Trigonal Al8P4SbAs3 from first principles

Al8P4SbAs3 was derived from Al2PAs (R3m; itself made from AlAs by substitution) by replacing 25% of the As by Sb in an ordered pattern.

How was it computed?
PBEsol: plane-wave DFT (VASP), gave the structure
HSE06@PBE: hybrid DFT (GPAW), at the PBEsol geometry
SevenNet-l3i5: machine-learned potential, relaxed for itself
PW91: plane-wave DFT (GPAW), at the PBEsol geometry

Computing times, on virtual CPUs of a shared server
Method | k-points | One run
PBEsol (VASP) | 4×4×4 | not given
PW91 (GPAW) | 4×4×4 | 3.4 min on 2 CPUs
HSE06@PBE (GPAW) | 2×2×2 | 92 s on 2 CPUs
SevenNet-l3i5 | n/a | 1.6 s on 1 CPU
One run is the wall time to compute the 16-atom cell from scratch, at fixed geometry with those k-points, plus any analysis of its bands, orbitals and charges, which differs between methods.

The formation energy's elemental references include orthorhombic P.

Where are the atoms?
The crystal is trigonal, R3m (No. 160, hexagonal axes), with a = 7.968 Å, c = 19.539 Å. Its sites are Al 3a (0, 0, 0.9925), 9b (0.1672, 0.3344, 0.3306), 3a (0, 0, 0.5028), 9b (0.3473, 0.1736, 0.1711); P 3a (0, 0, 0.6251), 9b (0.3330, 0.1665, 0.2922); Sb 3a (0, 0, 0.1246); As 9b (0.0010, 0.5005, 0.1244).

What is known of its stability?
At 0 K, SevenNet-l3i5 finds no imaginary vibration at the zone centre. Its PBEsol energy of mixing from Al2PAs and Al2PSb in the R3m structure is +9 meV/atom.

What does the calculation predict?
Property | Method and value
Band gap (eV) | PBEsol gives 0.72, HSE06@PBE gives 1.47, PW91 gives 0.85
Formation energy (eV/atom) | PBEsol gives −0.428, SevenNet-l3i5 gives −0.499
Volume per atom (Å³) | PBEsol gives 22.38, SevenNet-l3i5 gives 22.82
Bulk modulus (GPa) | SevenNet-l3i5 gives 67
Harmonic-mean electron mass (m_e) | PBEsol gives 0.269
Harmonic-mean hole mass (m_e) | PBEsol gives 0.26

In PBEsol the gap is direct in this ordered cell; the valence edge is mainly As p and Sb p.